Tetragonal RhCu4Ag4 from first principles

RhCu4Ag4 was derived from RhCu8 (I4/mmm) by replacing 50% of the Cu by Ag in an ordered pattern.

Method
r2SCAN: meta-GGA DFT (our DFT code), gave the structure
HSE06: hybrid DFT (our DFT code), relaxed for itself
PBEsol: plane-wave DFT (our DFT code), relaxed for itself
MACE-MPA-0: machine-learned potential, relaxed for itself

Computing times, on virtual CPUs of a shared AMD EPYC server
Method | k-points | One run
r2SCAN (our DFT code) | 9×9×9 | 89 s on 1 CPU
r2SCAN (VASP) | 9×9×9 | not given
PBEsol (our DFT code) | 9×9×9 | 67 s on 1 CPU
v2-sregTM (VASP) | 9×9×9 | not given
r2SCAN+SOC (our DFT code) | 9×9×9 | 66 s on 4 CPUs
HSE06 (our DFT code) | 9×9×9 | 51 s on 16 CPUs
MACE-MPA-0 | n/a | under 1 s on 1 CPU
One run is the wall time to compute the 9-atom cell from scratch, at fixed geometry with those k-points, plus any analysis of its bands, orbitals and charges, which differs between methods.

HSE06 tends to make a metal's bands too wide and its moments too large, so a GGA is often nearer to measurement. The density of states is a broadened average over interpolated bands, and can be 20% or more from the value at the Fermi level itself.

Properties
Property | r2SCAN | HSE06 | PBEsol | MACE-MPA-0
Formation energy (eV/atom) | 0.155 | 0.121 | 0.147 | 0.137
Volume per atom (Å³) | 14.34 | 14.74 | 14.01 | 15.01
Bulk modulus (GPa) | n/a | n/a | 152 | 114
Density of states within 0.4 eV of E_F (states/eV per atom) | 0.42 | 0.28 | 0.46 | n/a
Shear modulus (GPa) | n/a | n/a | 45 | 39
Debye temperature from elasticity (K) | n/a | n/a | 291 | 271

It has no band gap in r2SCAN. It has none in HSE06 either.

Stability
At 0 K, PBEsol finds no imaginary vibration at the zone centre. In r2SCAN it is unstable against its elements.

Structure
The crystal is tetragonal, I4/mmm (No. 139), with a = 8.045 Å, c = 3.988 Å. Its sites are Ag 8h (0.330, 0.330, 0); Cu 8i (0, 0.343, 0); Rh 2a (0, 0, 0).